Relaxed structures: MnNiSeTe

The amount of P in MnNiSeTe was varied, by putting it in place of one Te atom in cells of 36, 24 and 16 atoms. In each cell the atoms and the lattice relaxed.

P substituting for Te in MnNiSeTe (P3m1), 11.1% P, spin-polarized, relaxed in PBE:
{"group": "R3m", "cell": {"a": 11.54, "c": 17.22}, "sites": [["Mn", "9b", 0.1956, 0.0978, 0.2765], ["Mn", "9b", 0.22, 0.11, 0.9408], ["Mn", "9b", 0.2205, 0.4409, 0.27], ["Ni", "9b", 0.1662, 0.0831, 0.4352], ["Ni", "9b", 0.2209, 0.1104, 0.7838], ["Ni", "9b", 0.2215, 0.443, 0.7846], ["P", "3a", 0, 0, 0.352], ["Se", "9b", 0.1086, 0.2171, 0.5253], ["Se", "9b", 0.1095, 0.219, 0.1924], ["Se", "9b", 0.1097, 0.5548, 0.5254], ["Te", "3a", 0, 0, 0.0374], ["Te", "3a", 0, 0, 0.7], ["Te", "18c", 0.0002, 0.3282, 0.3681]]}

P substituting for Te in MnNiSeTe (P3m1), 16.7% P, spin-polarized, relaxed in PBE:
{"group": "P31m", "cell": {"a": 6.636, "c": 11.435}, "sites": [["Mn", "3c", 0, 0.3167, 0.7501], ["Mn", "3c", 0, 0.321, 0.2596], ["Ni", "3c", 0, 0.2482, 0.5158], ["Ni", "3c", 0, 0.3382, 0.9896], ["P", "1a", 0, 0, 0.6461], ["Se", "3c", 0, 0.6598, 0.8749], ["Se", "3c", 0, 0.6813, 0.3762], ["Te", "1a", 0, 0, 0.1038], ["Te", "2b", "1/3", "2/3", 0.119], ["Te", "2b", "1/3", "2/3", 0.6066]]}

P substituting for Te in MnNiSeTe (P3m1), 25% P, spin-polarized, relaxed in PBE:
16
Lattice="-1.8221 -3.346 -5.7042 1.9867 3.251 -5.7042 3.789 -6.5855 -0.1087" pbc="T T T"
Mn 2.01 -3.359 -8.621
Mn 0.251 -0.014 -8.64
P 1.991 1.049 -7.363
Te 1.996 -5.549 -7.013
Te 0.108 -2.261 -6.974
Te 3.899 -2.253 -7.013
Ni 3.456 0.204 -5.91
Ni 0.558 0.251 -5.89
Ni 1.966 2.69 -5.89
Ni 2.027 -3.369 -5.524
Se 0.018 -4.478 -4.349
Se 3.933 -4.47 -4.342
Se 1.983 -1.075 -4.349
Se 1.851 -7.666 -4.233
Mn 1.756 -3.213 -2.873
Mn 0.055 -0.163 -2.936
